Relaxed structures from a DFT study of Ge on Al's site in Al2O3 (R-3c); Ge relaxed off the site

They can include metastable forms, forms that only their symmetry keeps from distorting, and reference structures, such as a clean host or a free molecule. Many lattices were held, and may come from another functional.

A supercell with the defect (31 Al, 1 Ge and 48 O atoms, charge -3), relaxed in r2SCAN:
80
Lattice="-4.7539 -8.2341 0 -9.5079 0 0 -4.7539 -2.7447 -8.6536" pbc="T T T"
Al -14.262 -8.234 -8.411
Al -9.514 -8.155 -8.445
Al -11.816 -4.151 -8.444
Al -7.195 -4.158 -8.443
O -13.43 -9.565 -7.568
O -8.392 -9.262 -7.609
O -11.148 -8.358 -7.56
O -15.832 -8.286 -7.57
O -13.524 -6.847 -7.569
O -8.755 -6.7 -7.582
O -10.937 -5.536 -7.583
O -6.202 -5.474 -7.561
O -13.338 -4.57 -7.61
O -8.834 -4.227 -7.582
O -11.175 -2.632 -7.56
O -6.796 -2.632 -7.604
Ge -4.752 -2.744 -7.419
Al -11.906 -6.884 -6.713
Al -7.102 -6.868 -6.713
Al -9.518 -2.715 -6.712
Al -9.509 -5.489 -6.26
Al -16.69 -9.622 -6.206
Al -11.85 -9.639 -6.205
Al -14.252 -5.44 -6.208
O -14.989 -9.712 -5.394
O -12.621 -8.124 -5.394
O -7.872 -8.093 -5.4
O -15.18 -6.867 -5.394
O -10.422 -6.849 -5.409
O -12.582 -5.607 -5.401
O -7.874 -5.601 -5.409
O -10.231 -4.019 -5.41
O -8.074 -2.769 -5.399
O -10.369 -9.609 -5.221
O -5.513 -4.174 -5.222
O -12.645 -2.685 -5.217
Al -9.518 -8.219 -4.543
Al -11.868 -4.117 -4.544
Al -7.14 -4.132 -4.544
Al -14.263 -8.233 -4.425
Al -4.755 -2.745 -4.318
Al -11.898 -6.86 -4.086
Al -7.126 -6.872 -4.086
Al -9.502 -2.733 -4.086
O -6.257 -8.238 -3.278
O -8.787 -6.952 -3.25
O -13.516 -6.929 -3.278
O -11.137 -5.38 -3.252
O -8.602 -4.132 -3.252
O -8.754 -1.295 -3.278
O -10.965 -8.177 -3.197
O -6.452 -5.403 -3.198
O -3.82 -4.109 -3.244
O -11.109 -2.883 -3.196
O -6.404 -2.871 -3.244
O -4.041 -1.25 -3.243
Al -4.748 -5.502 -2.465
Al -7.147 -1.371 -2.465
Al -2.369 -1.359 -2.465
Al -9.508 -5.489 -2.401
Al -11.898 -4.098 -1.95
Al -7.11 -4.115 -1.95
Al -9.517 -8.253 -1.949
Al -14.264 -8.234 -1.21
O -12.457 -8.333 -1.119
O -7.879 -8.347 -1.138
O -10.215 -6.748 -1.085
O -5.573 -6.619 -1.123
O -12.796 -5.47 -1.141
O -8.065 -5.472 -1.085
O -10.244 -4.251 -1.086
O -5.478 -4.196 -1.081
O -7.849 -2.652 -1.142
O -3.136 -2.646 -1.08
O -10.496 -1.517 -1.123
O -5.65 -1.391 -1.08
Al -7.218 -6.855 -0.223
Al -11.837 -6.787 -0.225
Al -9.47 -2.824 -0.227
Al -4.754 -2.743 -0.243

A supercell with the defect (63 Al, 1 Ge and 96 O atoms, charge -3), relaxed in r2SCAN:
160
Lattice="9.5079 -5.4894 -4.3268 0 10.9788 -4.3268 9.5079 5.4894 4.3268" pbc="T T T"
Ge 9.508 5.49 -7.429
Al 9.51 2.834 -6.209
Al 7.207 6.815 -6.209
Al 11.807 6.819 -6.209
O 8.784 -1.426 -5.418
O 8.58 1.379 -5.411
O 11.177 2.617 -5.391
O 6.185 5.48 -5.391
O 13.532 6.742 -5.411
O 6.411 8.348 -5.411
O 15.858 8.32 -5.418
O 11.161 8.371 -5.391
O 3.881 9.574 -5.418
O 8.745 4.07 -5.198
O 11.119 5.538 -5.197
O 8.66 6.86 -5.197
Al 9.515 0.043 -4.578
Al 4.787 8.207 -4.578
Al 14.221 8.219 -4.578
Al 7.119 4.106 -4.522
Al 11.901 4.112 -4.522
Al 9.504 8.25 -4.522
Al 9.508 5.489 -4.281
Al 9.499 -2.654 -4.124
Al 7.132 1.373 -4.078
Al 11.888 1.377 -4.096
Al 4.757 5.484 -4.096
Al 14.261 5.49 -4.078
Al 2.46 9.569 -4.124
Al 7.131 9.605 -4.078
Al 11.879 9.607 -4.096
Al 16.565 9.554 -4.124
O 10.636 -3.761 -3.287
O 5.493 -1.246 -3.252
O 10.24 -1.194 -3.26
O 12.804 0 -3.257
O 10.23 1.287 -3.255
O 3.106 5.379 -3.257
O 17.349 5.38 -3.252
O 5.508 6.965 -3.255
O 3.354 8.198 -3.259
O 12.786 8.216 -3.255
O 0.933 9.138 -3.286
O 14.93 9.465 -3.259
O 12.613 11.088 -3.257
O 16.955 11.092 -3.287
O 5.682 12.334 -3.252
O 7.867 -2.863 -3.237
O 8.045 -0.003 -3.241
O 5.485 1.263 -3.245
O 7.816 2.809 -3.165
O 12.625 2.847 -3.245
O 5.661 4.111 -3.245
O 10.452 4.121 -3.214
O 15.18 4.118 -3.245
O 7.851 5.356 -3.213
O 12.675 5.364 -3.165
O 10.221 6.992 -3.214
O 14.996 6.968 -3.241
O 17.562 8.245 -3.237
O 8.033 8.295 -3.165
O 5.483 9.502 -3.241
O 10.237 9.51 -3.245
O 3.095 11.087 -3.237
O 7.86 11.087 -3.245
Al 7.136 -1.39 -2.392
Al 11.89 -1.398 -2.42
Al 4.76 2.748 -2.406
Al 14.256 2.749 -2.406
Al 9.505 2.778 -2.409
Al 7.162 6.847 -2.409
Al 11.857 6.842 -2.409
Al 2.352 6.87 -2.42
Al 16.652 6.875 -2.392
Al 4.736 10.983 -2.392
Al 9.508 10.972 -2.406
Al 14.282 10.996 -2.42
Al 14.25 -0.002 -1.954
Al 2.381 4.128 -1.954
Al 11.892 12.342 -1.954
Al 4.756 -0.01 -1.934
Al 9.512 0.012 -1.932
Al 7.158 4.13 -1.907
Al 11.861 4.134 -1.907
Al 16.646 4.123 -1.934
Al 4.763 8.225 -1.932
Al 9.506 8.205 -1.907
Al 14.249 8.231 -1.932
Al 7.122 12.354 -1.934
O 8.592 -1.351 -1.072
O 13.336 -1.362 -1.085
O 1.819 -0.092 -1.132
O 6.404 -0.109 -1.084
O 11.159 -0.104 -1.094
O 15.881 -0.117 -1.145
O 4.061 1.493 -1.093
O 8.788 1.475 -1.076
O 13.521 1.485 -1.109
O 18.186 1.621 -1.131
O 10.97 2.727 -1.097
O 1.466 2.773 -1.145
O 6.218 2.752 -1.07
O 15.692 2.771 -1.093
O 4.033 4.016 -1.109
O 8.786 4.003 -1.058
O 13.523 4.009 -1.07
O 1.661 5.6 -1.085
O 6.384 5.604 -1.097
O 11.156 5.608 -1.058
O 15.908 5.601 -1.084
O 3.838 6.856 -1.094
O 8.581 6.858 -1.058
O 13.344 6.873 -1.076
O 6.391 8.12 -1.076
O 11.169 8.137 -1.097
O 15.89 8.116 -1.072
O 4.042 9.703 -1.072
O 8.782 9.707 -1.07
O 13.526 9.716 -1.094
O 6.211 10.977 -1.084
O 10.97 10.967 -1.109
O 8.77 12.205 -1.093
O 13.527 12.23 -1.085
O 11.176 13.812 -1.145
O 8.519 14.939 -1.132
Al 11.882 1.37 -0.258
Al 4.753 5.493 -0.258
Al 11.888 9.605 -0.258
Al 7.145 1.366 -0.246
Al 16.532 1.386 -0.228
Al 2.442 1.458 -0.228
Al 14.261 5.504 -0.246
Al 7.118 9.598 -0.246
Al 9.55 13.624 -0.228
Al 9.508 5.489 -0.081
Al 9.513 2.747 0.233
Al 4.811 2.76 0.234
Al 14.22 2.786 0.234
Al 7.131 6.856 0.233
Al 11.88 6.865 0.233
Al 9.493 10.922 0.234
O 10.251 4.182 1.049
O 8.004 5.499 1.049
O 10.269 6.787 1.049
O 10.422 1.353 1.065
O 15.07 1.454 1.076
O 7.845 2.615 1.064
O 12.591 2.639 1.055
O 3.232 2.69 1.076
O 5.498 4.244 1.055
O 12.829 5.487 1.064
O 5.468 6.766 1.065
O 12.633 8.35 1.065
O 7.85 8.367 1.064
O 10.435 9.585 1.055
O 10.222 12.324 1.076
Al 7.162 4.146 1.877
Al 11.844 4.129 1.877
Al 9.518 8.193 1.877
Al 9.508 5.489 3.114

A supercell with the defect (31 Al, 1 Ge and 48 O atoms, charge -3), relaxed in HSE06:
80
Lattice="-4.7509 -8.2288 0 -9.5018 0 0 -4.7509 -2.7429 -8.6486" pbc="T T T"
Al -14.252 -8.229 -8.409
Al -9.507 -8.15 -8.444
Al -7.19 -4.156 -8.443
Al -11.808 -4.149 -8.444
O -13.419 -9.559 -7.568
O -8.386 -9.258 -7.61
O -11.139 -8.353 -7.56
O -15.821 -8.282 -7.569
O -13.515 -6.842 -7.568
O -8.748 -6.696 -7.583
O -10.929 -5.533 -7.583
O -6.198 -5.471 -7.561
O -13.331 -4.566 -7.611
O -8.829 -4.225 -7.583
O -11.168 -2.631 -7.561
O -6.789 -2.631 -7.605
Ge -4.748 -2.742 -7.404
Al -11.898 -6.88 -6.714
Al -7.097 -6.865 -6.715
Al -9.511 -2.714 -6.714
Al -9.502 -5.486 -6.261
Al -16.676 -9.615 -6.205
Al -11.844 -9.632 -6.204
Al -14.242 -5.44 -6.207
O -14.977 -9.707 -5.397
O -12.612 -8.118 -5.396
O -7.868 -8.088 -5.403
O -15.17 -6.863 -5.397
O -10.415 -6.845 -5.41
O -12.572 -5.602 -5.403
O -7.868 -5.599 -5.411
O -10.223 -4.017 -5.412
O -8.067 -2.769 -5.402
O -10.363 -9.603 -5.221
O -5.508 -4.174 -5.223
O -12.634 -2.683 -5.218
Al -9.513 -8.214 -4.545
Al -11.858 -4.114 -4.546
Al -7.135 -4.132 -4.546
Al -14.253 -8.229 -4.424
Al -4.751 -2.744 -4.324
Al -11.89 -6.855 -4.089
Al -7.122 -6.869 -4.089
Al -9.494 -2.732 -4.088
O -6.254 -8.234 -3.285
O -13.506 -6.923 -3.285
O -8.781 -6.948 -3.253
O -11.129 -5.376 -3.255
O -8.595 -4.131 -3.255
O -8.746 -1.297 -3.285
O -10.958 -8.172 -3.198
O -6.447 -5.402 -3.199
O -3.816 -4.106 -3.246
O -11.1 -2.88 -3.197
O -6.399 -2.871 -3.246
O -4.039 -1.249 -3.245
Al -4.742 -5.501 -2.472
Al -7.144 -1.371 -2.472
Al -2.366 -1.357 -2.472
Al -9.502 -5.486 -2.405
Al -9.511 -8.249 -1.952
Al -11.89 -4.095 -1.953
Al -7.104 -4.113 -1.953
Al -14.254 -8.229 -1.188
O -12.452 -8.33 -1.122
O -7.874 -8.342 -1.143
O -10.208 -6.745 -1.089
O -5.567 -6.618 -1.126
O -12.787 -5.468 -1.146
O -8.059 -5.47 -1.088
O -10.236 -4.248 -1.089
O -5.473 -4.196 -1.085
O -7.843 -2.651 -1.146
O -3.132 -2.644 -1.084
O -10.487 -1.513 -1.126
O -5.647 -1.391 -1.084
Al -7.213 -6.852 -0.227
Al -11.829 -6.783 -0.229
Al -9.462 -2.823 -0.231
Al -4.751 -2.742 -0.249

A supercell with the defect (31 Al, 1 Ge and 48 O atoms, charge -3), relaxed in PBEsol:
80
Lattice="-4.7727 -8.2666 0 -9.5455 0 0 -4.7727 -2.7555 -8.6721" pbc="T T T"
Al -9.554 -8.191 -8.467
Al -11.864 -4.163 -8.466
Al -7.217 -4.176 -8.465
Al -14.317 -8.267 -8.429
O -13.476 -9.601 -7.582
O -8.423 -9.294 -7.623
O -11.195 -8.391 -7.579
O -15.894 -8.324 -7.583
O -13.581 -6.871 -7.582
O -8.791 -6.727 -7.602
O -10.979 -5.556 -7.602
O -6.225 -5.501 -7.581
O -13.389 -4.591 -7.624
O -8.866 -4.246 -7.602
O -11.216 -2.639 -7.58
O -6.826 -2.645 -7.614
Ge -4.77 -2.754 -7.446
Al -11.952 -6.908 -6.734
Al -7.132 -6.898 -6.734
Al -9.552 -2.728 -6.733
Al -9.546 -5.511 -6.276
Al -16.75 -9.659 -6.224
Al -11.902 -9.674 -6.221
Al -14.309 -5.468 -6.225
O -15.046 -9.751 -5.404
O -12.67 -8.156 -5.403
O -7.898 -8.125 -5.41
O -15.239 -6.896 -5.403
O -10.465 -6.877 -5.424
O -12.633 -5.634 -5.411
O -7.903 -5.627 -5.425
O -10.269 -4.034 -5.426
O -8.109 -2.777 -5.408
O -5.533 -4.183 -5.253
O -10.402 -9.653 -5.25
O -12.702 -2.699 -5.246
Al -9.556 -8.253 -4.562
Al -11.915 -4.133 -4.563
Al -7.167 -4.149 -4.563
Al -14.319 -8.266 -4.441
Al -4.773 -2.756 -4.332
Al -11.945 -6.888 -4.093
Al -7.153 -6.9 -4.093
Al -9.539 -2.744 -4.092
O -6.271 -8.269 -3.272
O -13.57 -6.966 -3.273
O -8.82 -6.982 -3.259
O -11.182 -5.401 -3.261
O -8.634 -4.149 -3.261
O -3.835 -4.123 -3.26
O -6.426 -2.883 -3.26
O -8.795 -1.294 -3.272
O -4.058 -1.256 -3.258
O -11.002 -8.211 -3.212
O -6.478 -5.419 -3.214
O -11.156 -2.899 -3.211
Al -4.768 -5.517 -2.477
Al -7.167 -1.379 -2.475
Al -2.383 -1.371 -2.477
Al -9.545 -5.512 -2.411
Al -9.553 -8.285 -1.953
Al -11.943 -4.115 -1.954
Al -7.138 -4.133 -1.955
Al -14.322 -8.267 -1.275
O -12.491 -8.369 -1.128
O -7.908 -8.384 -1.142
O -10.253 -6.775 -1.09
O -5.601 -6.631 -1.134
O -12.849 -5.491 -1.147
O -8.099 -5.494 -1.089
O -10.283 -4.272 -1.09
O -5.498 -4.21 -1.091
O -7.876 -2.661 -1.147
O -3.15 -2.658 -1.09
O -10.545 -1.538 -1.135
O -5.671 -1.399 -1.09
Al -7.24 -6.886 -0.231
Al -11.887 -6.817 -0.234
Al -9.507 -2.831 -0.236
Al -4.772 -2.754 -0.249
